Cr3ReFe2Al2 (Fmmm)

This crystal was derived from Mn2FeAl (Pmmm) by replacing Mn by Cr, then replacing 25% of the Cr by Re in an ordered pattern.

Method
PBEsol: plane-wave DFT, gave the structure
HSE06: hybrid DFT, relaxed for itself
SevenNet-0: machine-learned potential, relaxed for itself

Computing times, on virtual CPUs of a shared AMD EPYC server
Method | k-points | One run
PBEsol | 10×10×10 | 65 s on 1 CPU
r2SCAN | 10×10×10 | 57 s on 1 CPU
HSE06 | 8×8×8 | 42 s on 8 CPUs
SevenNet-0 | n/a | under 1 s on 1 CPU
One run is the wall time to compute the 8-atom cell from scratch, at fixed geometry with those k-points, plus any analysis of its bands, orbitals and charges, which differs between methods.

The properties listed below are for a state with no moment on Cr or Fe. HSE06 tends to make a metal's bands too wide and its moments too large, so a GGA is often nearer to measurement. The density of states is a broadened average over interpolated bands, and can be 20% or more from the value at the Fermi level itself.

Properties
Property | Method and value
Formation energy (eV/atom) | PBEsol gives −0.081, HSE06 gives 0.615, SevenNet-0 gives −0.210
Volume per atom (Å³) | PBEsol gives 11.82, HSE06 gives 11.82, SevenNet-0 gives 12.18
Bulk modulus (GPa) | PBEsol gives 250, HSE06 gives 253, SevenNet-0 gives 169
Density of states within 0.4 eV of E_F (states/eV per atom) | PBEsol gives 0.97, HSE06 gives 0.43

It has no band gap in PBEsol, and the states at the Fermi level are mainly Cr d and Fe d. It has none in HSE06 either.

Stability
At 0 K, PBEsol finds it unstable, with imaginary vibration at the zone centre (down to 117i cm⁻¹), though HSE06 finds no imaginary vibration at the zone centre.

Structure
The crystal is orthorhombic (Fmmm). Its primitive cell in JSON:
{"lattice_angstrom": [[2.8773, -3.9484, 0.0], [2.8773, 3.9484, 0.0], [-2.8773, 0.0, 4.1604]], "species": ["Al", "Al", "Re", "Cr", "Cr", "Cr", "Fe", "Fe"], "fractional": [[0.5, 0.0, 0.5], [0.0, 0.5, 0.5], [0.0, 0.0, 0.0], [0.5, 0.5, 0.0], [0.0, 0.5, 0.0], [0.5, 0.0, 0.0], [0.0, 0.0, 0.5], [0.5, 0.5, 0.5]]}